Crystal record: Au2CuSb (P4/mmm)

This crystal was built from Au2CuBi (P4/mmm) by replacing Bi by Sb.

r2SCAN: meta-GGA DFT (VASP), gave the structure
HSE06: hybrid DFT (VASP), at the r2SCAN geometry
PBEsol: plane-wave DFT (VASP), relaxed for itself
PET-MAD-S 1.6: machine-learned potential, relaxed for itself

Computing times, on virtual CPUs of a shared Intel Xeon server
Method | k-points | One run
r2SCAN (VASP) | 11×11×5 | not given
r2SCAN (GPAW) | 11×11×5 | 73 s on 8 CPUs
PBEsol (VASP) | 11×11×5 | not given
MS0 (VASP) | 11×11×5 | not given
HSE06 (VASP) | 12×12×6 | not given
PET-MAD-S 1.6 | n/a | under 1 s on 1 CPU
One run is the wall time to compute the 4-atom cell from scratch, at fixed geometry with those k-points, plus any analysis of its bands, orbitals and charges, which differs between methods. HSE06 (VASP) takes its exact exchange from every second k-point along each axis.

A machine-learned potential finds that this structure, once disturbed, distorts and gains at least 62 meV per atom. The Fermi velocity is from interpolated bands, which at times puts it 10 to 20% too low. HSE06 tends to make a metal's bands too wide and its moments too large, so a GGA is often nearer to measurement. The density of states is a broadened average over interpolated bands, and can be 20% or more from the value at the Fermi level itself.

The crystal is tetragonal (P4/mmm). Its primitive cell in POSCAR format:
Au2CuSb
1.0
3.1897 0 0
0 3.1897 0
0 0 7.2113
Cu Au Sb
1 2 1
Direct
0 0 0
0.5 0.5 0.201
0.5 0.5 0.799
0 0 0.5

Formation energy (eV/atom): r2SCAN gives 0.115, PBEsol gives 0.060, PET-MAD-S 1.6 gives 0.109
Volume per atom (Å³): r2SCAN gives 18.34, PBEsol gives 17.76, PET-MAD-S 1.6 gives 18.29
Bulk modulus (GPa): PET-MAD-S 1.6 gives 108
Density of states at E_F (states/eV per atom): r2SCAN gives 0.28, HSE06 gives 0.29, PBEsol gives 0.30
Highest phonon at Γ (cm⁻¹): PBEsol gives 162, PET-MAD-S 1.6 gives 163
Mean Fermi velocity (10⁵ m/s): r2SCAN gives 8.6, HSE06 gives 9.6, PBEsol gives 8.2

It has no band gap in r2SCAN. It has none in HSE06 either.

At 0 K, PBEsol finds it unstable, with imaginary vibration at the zone centre (down to 34i cm⁻¹). In r2SCAN it is unstable against its elements.